Relaxed structures: Ga3AlSb4

The Al and Ga atoms of Ga3AlSb4 were arranged in different patterns on the sites that they share. All patterns used one cell of 16 atoms with 8 of these sites, and the atoms and the lattice relaxed.

Ga3AlSb4 (Pm), relaxed in PBEsol:
{"group": "Pm", "cell": {"a": 7.112, "b": 4.314, "c": 7.474, "beta": 90.01}, "sites": [["Al", "1a", 0.5002, 0, 0.3329], ["Ga", "1a", 0.0005, 0, 0.6675], ["Ga", "1b", 0.0008, 0.5, 0.1663], ["Ga", "1b", 0.5002, 0.5, 0.8332], ["Sb", "1a", 0.374, 0, 0.6677], ["Sb", "1a", 0.8761, 0, 0.3336], ["Sb", "1b", 0.3738, 0.5, 0.1652], ["Sb", "1b", 0.874, 0.5, 0.8335]]}

Ga3AlSb4 (Cm), Cm order with 46% unlike pairs, relaxed in PBEsol:
{"group": "Cm", "cell": {"a": 14.225, "b": 8.629, "c": 10.316, "beta": 133.58}, "sites": [["Al", "2a", 0.3331, 0.5, 0.6669], ["Al", "2a", 0.4177, 0.5, 0.3336], ["Ga", "2a", 0.3348, 0, 0.6674], ["Ga", "2a", 0.4159, 0, 0.3324], ["Ga", "4b", 0.0835, 0.2503, 0.1664], ["Ga", "4b", 0.1672, 0.2496, 0.8338], ["Sb", "2a", 0.0212, 0, 0.6677], ["Sb", "2a", 0.0213, 0.5, 0.6669], ["Sb", "2a", 0.1027, 0.5, 0.332], ["Sb", "2a", 0.1054, 0, 0.3338], ["Sb", "4b", 0.27, 0.2498, 0.1661], ["Sb", "4b", 0.3541, 0.2488, 0.8341]]}

Ga3AlSb4 (Cc), relaxed in PBEsol:
{"group": "Cc", "cell": {"a": 8.628, "b": 14.948, "c": 8.317, "beta": 121.23}, "sites": [["Al", "4a", 0.1243, 0.0417, 0.9992], ["Ga", "4a", 0.1246, 0.4584, 0.499], ["Ga", "4a", 0.3736, 0.2914, 0.9981], ["Ga", "4a", 0.376, 0.2086, 0.501], ["Sb", "4a", 0.1869, 0.2917, 0.6246], ["Sb", "4a", 0.1891, 0.2087, 0.1272], ["Sb", "4a", 0.4362, 0.4577, 0.1241], ["Sb", "4a", 0.4384, 0.042, 0.6255]]}

Ga3AlSb4 (P1), Cm order with 42% unlike pairs, relaxed in PBEsol:
16
Lattice="-7.1121 4.3138 0.006 7.1128 4.3149 0.0021 -0.0014 -4.3076 -7.4778" pbc="T T T"
Ga 0.004 -2.153 -6.228
Sb -2.671 2.169 -6.23
Ga -0.018 2.165 -6.226
Sb 4.461 2.157 -6.224
Al -3.558 -0.001 -4.979
Sb 0.891 0.009 -4.984
Ga 3.551 0.009 -4.986
Sb 0.883 4.315 -4.975
Ga 0.004 0.001 -2.489
Sb -2.671 4.323 -2.491
Ga -0.017 4.318 -2.487
Sb 4.461 4.311 -2.485
Al -3.557 2.153 -1.24
Sb 0.892 2.163 -1.245
Ga 3.552 2.162 -1.247
Sb 0.883 6.468 -1.236
